Relaxed structures: GeSi3

Biaxial strain was applied to GeSi3 in the (11-20) plane. Positive strain is tensile. The atoms and the rest of the lattice relaxed, so that the only stress is the imposed one.

GeSi3 (P-6m2), relaxed in optB88-vdW (VASP):
{"group": "P-6m2", "cell": {"a": 3.902, "c": 12.907}, "sites": [["Ge", "2g", 0, 0, 0.1577], ["Si", "2g", 0, 0, 0.3472], ["Si", "2h", "1/3", "2/3", 0.0918], ["Si", "2h", "1/3", "2/3", 0.4075]]}

GeSi3 (P-6m2), -0.75% biaxial strain in the (11-20) plane, relaxed in PBEsol (GPAW):
{"group": "Amm2", "cell": {"a": 12.69, "b": 3.886, "c": 6.655}, "sites": [["Ge", "4c", 0.1574, 0, 0.9993], ["Si", "4c", 0.0924, 0, 0.3339], ["Si", "4c", 0.3468, 0, 0.9995], ["Si", "4c", 0.407, 0, 0.3339]]}

GeSi3 (P-6m2), +0.75% biaxial strain in the (11-20) plane, relaxed in PBEsol (GPAW):
{"group": "Amm2", "cell": {"a": 12.882, "b": 3.858, "c": 6.756}, "sites": [["Ge", "4c", 0.1577, 0, 0.9994], ["Si", "4c", 0.0921, 0, 0.6672], ["Si", "4c", 0.3464, 0, 0.9995], ["Si", "4c", 0.4074, 0, 0.6672]]}

GeSi3 (P-6m2), +1.5% biaxial strain in the (11-20) plane, relaxed in PBEsol (GPAW):
{"group": "Amm2", "cell": {"a": 12.978, "b": 3.846, "c": 6.806}, "sites": [["Ge", "4c", 0.1577, 0, 0.9989], ["Si", "4c", 0.0919, 0, 0.6677], ["Si", "4c", 0.3463, 0, 0.9991], ["Si", "4c", 0.4075, 0, 0.6676]]}

GeSi3 (P-6m2), +1.5% biaxial strain in the (11-20) plane, relaxed in optB88-vdW (VASP):
{"group": "Amm2", "cell": {"a": 13.101, "b": 3.879, "c": 6.86}, "sites": [["Ge", "4c", 0.1579, 0, 0.999], ["Si", "4c", 0.0916, 0, 0.6676], ["Si", "4c", 0.3469, 0, 0.9992], ["Si", "4c", 0.4078, 0, 0.6675]]}

GeSi3 (P-6m2), +1.5% biaxial strain in the (11-20) plane, other dimensions held, relaxed in PBEsol (GPAW):
{"group": "Amm2", "cell": {"a": 12.978, "b": 3.871, "c": 6.806}, "sites": [["Ge", "4c", 0.1576, 0, 0.9993], ["Si", "4c", 0.092, 0, 0.6674], ["Si", "4c", 0.3464, 0, 0.9994], ["Si", "4c", 0.4074, 0, 0.6673]]}
